Relaxed structures: RuAsP

Films of RuAsP with (100) faces were cut to different thicknesses. Each has the bulk's composition, and bare surfaces. Indices refer to the conventional cell of the ordered crystal (Pmn21). The in-plane lattice was held at the bulk's, and all atoms relaxed.

The (100) surface of RuAsP (Pmn21), 4.4 Å film, relaxed in PBEsol (GPAW):
9
Lattice="6.0328 0 0 0 5.2691 0 0 0 15.9124" pbc="T T F"
As 5.338 1.804 6.554
Ru 1.611 2.597 6.57
P 3.669 3.5 6.621
P 2.315 0.937 7.956
As 0.735 4.381 7.956
Ru 4.409 5.226 7.956
Ru 1.611 2.597 9.343
P 3.669 3.5 9.291
As 5.338 1.804 9.359

The (100) surface of RuAsP (Pmn21), 5.8 Å film, relaxed in PBEsol (GPAW):
12
Lattice="6.0328 0 0 0 5.2691 0 0 0 17.3686" pbc="T T F"
As 5.351 1.809 6.512
Ru 1.622 2.591 6.607
P 3.692 3.481 6.606
P 2.342 0.933 7.94
As 0.734 4.391 7.892
Ru 4.442 5.237 7.926
Ru 1.591 2.602 9.443
P 3.69 3.567 9.429
As 5.298 1.757 9.477
P 2.341 0.846 10.763
Ru 4.411 5.225 10.762
As 0.682 4.444 10.857

The (100) surface of RuAsP (Pmn21), 7.3 Å film, relaxed in PBEsol (GPAW):
15
Lattice="6.0328 0 0 0 5.2691 0 0 0 18.8249" pbc="T T F"
As 5.339 1.806 6.517
Ru 1.608 2.589 6.591
P 3.672 3.481 6.637
P 2.336 0.928 7.943
As 0.726 4.394 7.877
Ru 4.431 5.237 7.966
As 5.3 1.788 9.412
Ru 1.579 2.593 9.412
P 3.691 3.537 9.412
P 2.336 0.928 10.882
As 0.726 4.394 10.948
Ru 4.431 5.237 10.859
Ru 1.608 2.589 12.234
P 3.672 3.481 12.188
As 5.339 1.806 12.308
